Relaxed structures: HfPdNiAl

Films of HfPdNiAl were cut with (10-10) or (11-20) faces. Each has the bulk's composition, and bare surfaces. The in-plane lattice was held at the bulk's, and all atoms relaxed.

HfPdNiAl (P63mc), relaxed in r2SCAN+rVV10:
{"group": "P6_3mc", "cell": {"a": 4.149, "c": 8.268}, "sites": [["Al", "2a", 0, 0, 0.2645], ["Hf", "2b", "1/3", "2/3", 0.9998], ["Ni", "2b", "1/3", "2/3", 0.335], ["Pd", "2b", "1/3", "2/3", 0.6635]]}

The (10-10) surface of HfPdNiAl (P63mc), 10.8 Å film, relaxed in r2SCAN:
24
Lattice="4.1604 0 0 0 8.2963 0 0 0 22.5894" pbc="T T F"
Pd 0 7.029 6.519
Ni 0 1.348 6.632
Hf 0 4.103 6.801
Al 2.08 1.933 7.599
Al 2.08 6.15 7.58
Hf 0 0.006 8.878
Ni 0 5.508 8.86
Pd 0 2.782 8.978
Pd 2.08 6.914 10.045
Ni 2.08 1.376 10.1
Hf 2.08 4.145 10.118
Al 0 1.946 11.337
Al 0 6.094 11.253
Pd 2.08 2.766 12.544
Ni 2.08 5.524 12.49
Hf 2.08 8.293 12.472
Pd 0 6.93 13.611
Ni 0 1.359 13.729
Hf 0 4.154 13.711
Al 2.08 2.002 15.009
Al 2.08 6.081 14.991
Hf 0 8.251 15.789
Ni 0 5.497 15.957
Pd 0 2.881 16.07

The (10-10) surface of HfPdNiAl (P63mc), 10.8 Å film, relaxed in PBEsol:
24
Lattice="4.1516 0 0 0 8.2203 0 0 0 22.5894" pbc="T T F"
Pd 0 6.958 6.531
Ni 0 1.334 6.645
Hf 0 4.068 6.802
Al 2.076 1.916 7.606
Al 2.076 6.108 7.59
Hf 0 0 8.883
Ni 0 5.456 8.869
Pd 0 2.757 8.98
Pd 2.076 6.852 10.05
Ni 2.076 1.364 10.098
Hf 2.076 4.102 10.121
Al 0 1.928 11.334
Al 0 6.038 11.255
Pd 2.076 2.741 12.54
Ni 2.076 5.474 12.491
Hf 2.076 8.212 12.468
Pd 0 6.867 13.609
Ni 0 1.346 13.72
Hf 0 4.111 13.707
Al 2.076 1.998 14.999
Al 2.076 6.026 14.983
Hf 0 8.178 15.788
Ni 0 5.445 15.945
Pd 0 2.848 16.058

The (10-10) surface of HfPdNiAl (P63mc), 10.8 Å film, relaxed in r2SCAN+rVV10:
24
Lattice="4.1491 0 0 0 8.2683 0 0 0 22.5894" pbc="T T F"
Pd 0 7.008 6.529
Ni 0 1.342 6.639
Hf 0 4.089 6.802
Al 2.075 1.926 7.605
Al 2.075 6.13 7.589
Hf 0 0.005 8.887
Ni 0 5.489 8.866
Pd 0 2.773 8.982
Ni 2.075 1.371 10.102
Hf 2.075 4.131 10.12
Pd 2.075 6.892 10.05
Al 0 1.938 11.336
Al 0 6.072 11.254
Pd 2.075 2.758 12.539
Ni 2.075 5.505 12.487
Hf 2.075 8.265 12.469
Pd 0 6.907 13.608
Ni 0 1.355 13.724
Hf 0 4.139 13.702
Al 2.075 1.996 15
Al 2.075 6.06 14.984
Hf 0 8.223 15.788
Ni 0 5.476 15.95
Pd 0 2.873 16.06

The (11-20) surface of HfPdNiAl (P63mc), 10.4 Å film, relaxed in r2SCAN:
40
Lattice="8.2963 0 0 0 7.206 0 0 0 21.3047" pbc="T T F"
Pd 2.791 1.253 6.483
Al 6.096 3.535 6.459
Al 1.948 3.671 6.459
Pd 6.939 5.952 6.483
Ni 5.513 1.164 6.626
Ni 1.365 6.042 6.626
Hf 8.287 1.193 6.676
Hf 4.138 6.013 6.676
Hf 4.153 2.356 8.508
Hf 0.005 4.85 8.508
Al 1.976 0.025 8.582
Ni 1.36 2.427 8.563
Pd 6.945 2.42 8.612
Pd 2.796 4.786 8.612
Ni 5.509 4.779 8.563
Al 6.124 7.181 8.582
Hf 0.012 1.168 10.652
Pd 2.796 1.214 10.652
Ni 5.527 1.202 10.652
Al 1.935 3.596 10.652
Al 6.083 3.61 10.652
Ni 1.378 6.004 10.652
Hf 4.16 6.037 10.652
Pd 6.944 5.992 10.652
Al 1.976 0.025 12.723
Ni 1.36 2.427 12.742
Pd 6.945 2.42 12.693
Pd 2.796 4.786 12.693
Ni 5.509 4.779 12.742
Al 6.124 7.181 12.723
Hf 4.153 2.356 12.796
Hf 0.005 4.85 12.796
Hf 8.287 1.193 14.628
Hf 4.138 6.013 14.628
Ni 5.513 1.164 14.679
Ni 1.365 6.042 14.679
Pd 2.791 1.253 14.821
Al 6.096 3.535 14.846
Al 1.948 3.671 14.846
Pd 6.939 5.952 14.821

The (11-20) surface of HfPdNiAl (P63mc), 10.4 Å film, relaxed in PBEsol:
40
Lattice="8.2203 0 0 0 7.1907 0 0 0 21.3047" pbc="T T F"
Pd 2.763 1.244 6.493
Al 6.039 3.535 6.458
Al 1.929 3.656 6.458
Pd 6.874 5.946 6.493
Ni 5.462 1.159 6.633
Ni 1.352 6.032 6.633
Hf 8.207 1.181 6.672
Hf 4.097 6.01 6.672
Hf 4.111 2.358 8.515
Hf 0 4.833 8.515
Al 1.964 0.026 8.589
Ni 1.349 2.422 8.568
Pd 6.881 2.413 8.609
Pd 2.771 4.778 8.609
Ni 5.459 4.769 8.568
Al 6.075 7.164 8.589
Hf 0.008 1.174 10.652
Pd 2.776 1.213 10.652
Ni 5.478 1.199 10.652
Al 1.92 3.591 10.652
Al 6.031 3.599 10.652
Ni 1.368 5.992 10.652
Hf 4.118 6.017 10.652
Pd 6.886 5.978 10.652
Al 1.964 0.026 12.716
Ni 1.349 2.422 12.737
Pd 6.881 2.413 12.696
Pd 2.771 4.778 12.696
Ni 5.459 4.769 12.737
Al 6.075 7.164 12.716
Hf 4.111 2.358 12.79
Hf 0 4.833 12.79
Hf 8.207 1.181 14.633
Hf 4.097 6.01 14.633
Ni 5.462 1.159 14.672
Ni 1.352 6.032 14.672
Pd 2.763 1.244 14.812
Al 6.039 3.535 14.847
Al 1.929 3.656 14.847
Pd 6.874 5.946 14.812

The (11-20) surface of HfPdNiAl (P63mc), 10.4 Å film, relaxed in r2SCAN+rVV10:
40
Lattice="8.2683 0 0 0 7.1865 0 0 0 21.3047" pbc="T T F"
Pd 2.785 1.252 6.492
Al 6.073 3.524 6.457
Al 1.939 3.663 6.457
Pd 6.92 5.935 6.492
Ni 5.494 1.158 6.632
Ni 1.36 6.029 6.632
Hf 8.258 1.19 6.677
Hf 4.123 5.996 6.677
Hf 4.138 2.351 8.516
Hf 0.004 4.835 8.516
Al 1.97 0.026 8.586
Ni 1.356 2.422 8.566
Pd 6.921 2.414 8.614
Pd 2.787 4.773 8.614
Ni 5.491 4.765 8.566
Al 6.104 7.161 8.586
Hf 0.011 1.168 10.652
Pd 2.788 1.211 10.652
Ni 5.508 1.199 10.652
Al 1.928 3.587 10.652
Al 6.062 3.6 10.652
Ni 1.374 5.988 10.652
Hf 4.145 6.018 10.652
Pd 6.922 5.976 10.652
Al 1.97 0.026 12.718
Ni 1.356 2.422 12.739
Pd 6.921 2.414 12.691
Pd 2.787 4.773 12.691
Ni 5.491 4.765 12.739
Al 6.104 7.161 12.718
Hf 4.138 2.351 12.788
Hf 0.004 4.835 12.788
Hf 8.258 1.19 14.628
Hf 4.123 5.996 14.628
Ni 5.494 1.158 14.673
Ni 1.36 6.029 14.673
Pd 2.785 1.252 14.813
Al 6.073 3.524 14.848
Al 1.939 3.663 14.848
Pd 6.92 5.935 14.813
